Relaxed structures: WMo3SSe7

Hydrostatic pressure was applied to WMo3SSe7. The atoms and the lattice relaxed at each pressure.

WMo3SSe7 (P3m1), relaxed in r2SCAN+D3(BJ):
{"group": "P3m1", "cell": {"a": 3.283, "c": 25.894}, "sites": [["Mo", "1a", 0, 0, 0.3719], ["Mo", "1a", 0, 0, 0.8767], ["Mo", "1c", "2/3", "1/3", 0.1293], ["S", "1a", 0, 0, 0.1874], ["Se", "1a", 0, 0, 0.0646], ["Se", "1a", 0, 0, 0.5599], ["Se", "1a", 0, 0, 0.6888], ["Se", "1c", "2/3", "1/3", 0.3077], ["Se", "1c", "2/3", "1/3", 0.4361], ["Se", "1c", "2/3", "1/3", 0.8125], ["Se", "1c", "2/3", "1/3", 0.9409], ["W", "1c", "2/3", "1/3", 0.6243]]}

WMo3SSe7 (P3m1), relaxed in HSE06+D3(BJ):
{"group": "P3m1", "cell": {"a": 3.217, "c": 24.856}, "sites": [["Mo", "1a", 0, 0, 0.3723], ["Mo", "1a", 0, 0, 0.8765], ["Mo", "1c", "2/3", "1/3", 0.129], ["S", "1a", 0, 0, 0.1895], ["Se", "1a", 0, 0, 0.0618], ["Se", "1a", 0, 0, 0.5571], ["Se", "1a", 0, 0, 0.6919], ["Se", "1c", "2/3", "1/3", 0.3055], ["Se", "1c", "2/3", "1/3", 0.4391], ["Se", "1c", "2/3", "1/3", 0.8097], ["Se", "1c", "2/3", "1/3", 0.9433], ["W", "1c", "2/3", "1/3", 0.6245]]}

WMo3SSe7 (P3m1), at 1.5 GPa, relaxed in r2SCAN+D3(BJ):
{"group": "P3m1", "cell": {"a": 3.267, "c": 25.356}, "sites": [["Mo", "1a", 0, 0, 0.3719], ["Mo", "1a", 0, 0, 0.8768], ["Mo", "1c", "2/3", "1/3", 0.1293], ["S", "1a", 0, 0, 0.1887], ["Se", "1a", 0, 0, 0.0632], ["Se", "1a", 0, 0, 0.5584], ["Se", "1a", 0, 0, 0.6902], ["Se", "1c", "2/3", "1/3", 0.3062], ["Se", "1c", "2/3", "1/3", 0.4374], ["Se", "1c", "2/3", "1/3", 0.8112], ["Se", "1c", "2/3", "1/3", 0.9423], ["W", "1c", "2/3", "1/3", 0.6243]]}

WMo3SSe7 (P3m1), at 1.5 GPa, relaxed in rVV10:
{"group": "P3m1", "cell": {"a": 3.319, "c": 25.601}, "sites": [["Mo", "1a", 0, 0, 0.3717], ["Mo", "1a", 0, 0, 0.8769], ["Mo", "1c", "2/3", "1/3", 0.1295], ["S", "1a", 0, 0, 0.1891], ["Se", "1a", 0, 0, 0.0629], ["Se", "1a", 0, 0, 0.5577], ["Se", "1a", 0, 0, 0.6909], ["Se", "1c", "2/3", "1/3", 0.3055], ["Se", "1c", "2/3", "1/3", 0.4378], ["Se", "1c", "2/3", "1/3", 0.8107], ["Se", "1c", "2/3", "1/3", 0.9431], ["W", "1c", "2/3", "1/3", 0.6243]]}

WMo3SSe7 (P3m1), at 1.5 GPa, relaxed in HSE06+D3(BJ):
{"group": "P3m1", "cell": {"a": 3.203, "c": 24.531}, "sites": [["Mo", "1a", 0, 0, 0.3722], ["Mo", "1a", 0, 0, 0.8767], ["Mo", "1c", "2/3", "1/3", 0.1291], ["S", "1a", 0, 0, 0.1904], ["Se", "1a", 0, 0, 0.0609], ["Se", "1a", 0, 0, 0.556], ["Se", "1a", 0, 0, 0.6928], ["Se", "1c", "2/3", "1/3", 0.3044], ["Se", "1c", "2/3", "1/3", 0.4399], ["Se", "1c", "2/3", "1/3", 0.8089], ["Se", "1c", "2/3", "1/3", 0.9444], ["W", "1c", "2/3", "1/3", 0.6244]]}

WMo3SSe7 (P3m1), at 3 GPa, relaxed in r2SCAN+D3(BJ):
{"group": "P3m1", "cell": {"a": 3.253, "c": 24.98}, "sites": [["Mo", "1a", 0, 0, 0.3718], ["Mo", "1a", 0, 0, 0.8768], ["Mo", "1c", "2/3", "1/3", 0.1293], ["S", "1a", 0, 0, 0.1896], ["Se", "1a", 0, 0, 0.0622], ["Se", "1a", 0, 0, 0.5574], ["Se", "1a", 0, 0, 0.6913], ["Se", "1c", "2/3", "1/3", 0.3052], ["Se", "1c", "2/3", "1/3", 0.4384], ["Se", "1c", "2/3", "1/3", 0.8102], ["Se", "1c", "2/3", "1/3", 0.9434], ["W", "1c", "2/3", "1/3", 0.6243]]}

WMo3SSe7 (P3m1), at 3 GPa, relaxed in rVV10:
{"group": "P3m1", "cell": {"a": 3.303, "c": 25.248}, "sites": [["Mo", "1a", 0, 0, 0.3717], ["Mo", "1a", 0, 0, 0.8769], ["Mo", "1c", "2/3", "1/3", 0.1296], ["S", "1a", 0, 0, 0.19], ["Se", "1a", 0, 0, 0.0619], ["Se", "1a", 0, 0, 0.5567], ["Se", "1a", 0, 0, 0.6919], ["Se", "1c", "2/3", "1/3", 0.3045], ["Se", "1c", "2/3", "1/3", 0.4388], ["Se", "1c", "2/3", "1/3", 0.8097], ["Se", "1c", "2/3", "1/3", 0.9441], ["W", "1c", "2/3", "1/3", 0.6243]]}

WMo3SSe7 (P3m1), at 3 GPa, relaxed in HSE06+D3(BJ):
{"group": "P3m1", "cell": {"a": 3.19, "c": 24.285}, "sites": [["Mo", "1a", 0, 0, 0.3721], ["Mo", "1a", 0, 0, 0.8767], ["Mo", "1c", "2/3", "1/3", 0.1291], ["S", "1a", 0, 0, 0.1911], ["Se", "1a", 0, 0, 0.0602], ["Se", "1a", 0, 0, 0.5553], ["Se", "1a", 0, 0, 0.6935], ["Se", "1c", "2/3", "1/3", 0.3036], ["Se", "1c", "2/3", "1/3", 0.4405], ["Se", "1c", "2/3", "1/3", 0.8083], ["Se", "1c", "2/3", "1/3", 0.9452], ["W", "1c", "2/3", "1/3", 0.6244]]}

WMo3SSe7 (P3m1), at 4.5 GPa, relaxed in r2SCAN+D3(BJ):
{"group": "P3m1", "cell": {"a": 3.24, "c": 24.698}, "sites": [["Mo", "1a", 0, 0, 0.3718], ["Mo", "1a", 0, 0, 0.8769], ["Mo", "1c", "2/3", "1/3", 0.1293], ["S", "1a", 0, 0, 0.1904], ["Se", "1a", 0, 0, 0.0615], ["Se", "1a", 0, 0, 0.5565], ["Se", "1a", 0, 0, 0.6921], ["Se", "1c", "2/3", "1/3", 0.3044], ["Se", "1c", "2/3", "1/3", 0.4392], ["Se", "1c", "2/3", "1/3", 0.8094], ["Se", "1c", "2/3", "1/3", 0.9442], ["W", "1c", "2/3", "1/3", 0.6243]]}

WMo3SSe7 (P3m1), at 4.5 GPa, relaxed in rVV10:
{"group": "P3m1", "cell": {"a": 3.288, "c": 24.975}, "sites": [["Mo", "1a", 0, 0, 0.3716], ["Mo", "1a", 0, 0, 0.877], ["Mo", "1c", "2/3", "1/3", 0.1296], ["S", "1a", 0, 0, 0.1907], ["Se", "1a", 0, 0, 0.0611], ["Se", "1a", 0, 0, 0.5559], ["Se", "1a", 0, 0, 0.6927], ["Se", "1c", "2/3", "1/3", 0.3037], ["Se", "1c", "2/3", "1/3", 0.4395], ["Se", "1c", "2/3", "1/3", 0.809], ["Se", "1c", "2/3", "1/3", 0.9449], ["W", "1c", "2/3", "1/3", 0.6243]]}

WMo3SSe7 (P3m1), at 4.5 GPa, relaxed in HSE06+D3(BJ):
{"group": "P3m1", "cell": {"a": 3.177, "c": 24.081}, "sites": [["Mo", "1a", 0, 0, 0.372], ["Mo", "1a", 0, 0, 0.8768], ["Mo", "1c", "2/3", "1/3", 0.1292], ["S", "1a", 0, 0, 0.1918], ["Se", "1a", 0, 0, 0.0596], ["Se", "1a", 0, 0, 0.5546], ["Se", "1a", 0, 0, 0.6942], ["Se", "1c", "2/3", "1/3", 0.3029], ["Se", "1c", "2/3", "1/3", 0.441], ["Se", "1c", "2/3", "1/3", 0.8077], ["Se", "1c", "2/3", "1/3", 0.9459], ["W", "1c", "2/3", "1/3", 0.6244]]}

WMo3SSe7 (P3m1), at 6 GPa, relaxed in r2SCAN+D3(BJ):
{"group": "P3m1", "cell": {"a": 3.227, "c": 24.471}, "sites": [["Mo", "1a", 0, 0, 0.3718], ["Mo", "1a", 0, 0, 0.8769], ["Mo", "1c", "2/3", "1/3", 0.1293], ["S", "1a", 0, 0, 0.191], ["Se", "1a", 0, 0, 0.0608], ["Se", "1a", 0, 0, 0.5559], ["Se", "1a", 0, 0, 0.6928], ["Se", "1c", "2/3", "1/3", 0.3037], ["Se", "1c", "2/3", "1/3", 0.4398], ["Se", "1c", "2/3", "1/3", 0.8088], ["Se", "1c", "2/3", "1/3", 0.9449], ["W", "1c", "2/3", "1/3", 0.6243]]}

WMo3SSe7 (P3m1), at 6 GPa, relaxed in rVV10:
{"group": "P3m1", "cell": {"a": 3.273, "c": 24.752}, "sites": [["Mo", "1a", 0, 0, 0.3716], ["Mo", "1a", 0, 0, 0.877], ["Mo", "1c", "2/3", "1/3", 0.1296], ["S", "1a", 0, 0, 0.1913], ["Se", "1a", 0, 0, 0.0605], ["Se", "1a", 0, 0, 0.5552], ["Se", "1a", 0, 0, 0.6933], ["Se", "1c", "2/3", "1/3", 0.303], ["Se", "1c", "2/3", "1/3", 0.4401], ["Se", "1c", "2/3", "1/3", 0.8084], ["Se", "1c", "2/3", "1/3", 0.9456], ["W", "1c", "2/3", "1/3", 0.6243]]}

WMo3SSe7 (P3m1), at 6 GPa, relaxed in HSE06+D3(BJ):
{"group": "P3m1", "cell": {"a": 3.166, "c": 23.908}, "sites": [["Mo", "1a", 0, 0, 0.3719], ["Mo", "1a", 0, 0, 0.8769], ["Mo", "1c", "2/3", "1/3", 0.1292], ["S", "1a", 0, 0, 0.1923], ["Se", "1a", 0, 0, 0.0591], ["Se", "1a", 0, 0, 0.5541], ["Se", "1a", 0, 0, 0.6947], ["Se", "1c", "2/3", "1/3", 0.3023], ["Se", "1c", "2/3", "1/3", 0.4415], ["Se", "1c", "2/3", "1/3", 0.8072], ["Se", "1c", "2/3", "1/3", 0.9464], ["W", "1c", "2/3", "1/3", 0.6244]]}
